Computed properties of TiNb7N8 (Pmmm)

This crystal was derived from HfNb7N8 (Pmmm; itself made from NbN by substitution) by replacing Hf by Ti.

PBEsol: plane-wave DFT (VASP), gave the structure
PET-OMAD-S: machine-learned potential, relaxed for itself

Computing times, on virtual CPUs of a shared server
Method | k-points | One run
PBEsol (VASP) | 10×5×4 | 3.1 min on 8 CPUs
PET-OMAD-S | n/a | under 1 s on 1 CPU
One run is the wall time to compute the 16-atom cell from scratch, at fixed geometry with those k-points, plus any analysis of its bands, orbitals and charges, which differs between methods.

A machine-learned potential finds that this structure, once disturbed, distorts and gains at least 62 meV per atom. The density of states is a broadened average over interpolated bands, and can be 20% or more from the value at the Fermi level itself.

Property | PBEsol | PET-OMAD-S
Formation energy (eV/atom) | −1.310 | −1.279
Volume per atom (Å³) | 10.35 | 10.38
Bulk modulus (GPa) | n/a | 321
Density of states within 0.4 eV of E_F (states/eV per atom) | 0.47 | n/a

It has no band gap in PBEsol, and the states at the Fermi level are mainly Nb d.

At 0 K, PET-OMAD-S finds it unstable, with imaginary vibration at the zone centre (down to 272i cm⁻¹).

The crystal is orthorhombic (Pmmm). Its primitive cell in POSCAR format:
TiNb7N8
1.0
3.0801 0 0
0 6.1799 0
0 0 8.7002
N Nb Ti
8 7 1
Direct
0 0 0.7448
0.5 0.2507 0
0 0 0.2552
0 0.5 0.2495
0.5 0.2402 0.5
0.5 0.7598 0.5
0 0.5 0.7505
0.5 0.7493 0
0 0 0
0.5 0.2479 0.2523
0 0.5 0.5
0.5 0.2479 0.7477
0.5 0.7521 0.7477
0 0.5 0
0.5 0.7521 0.2523
0 0 0.5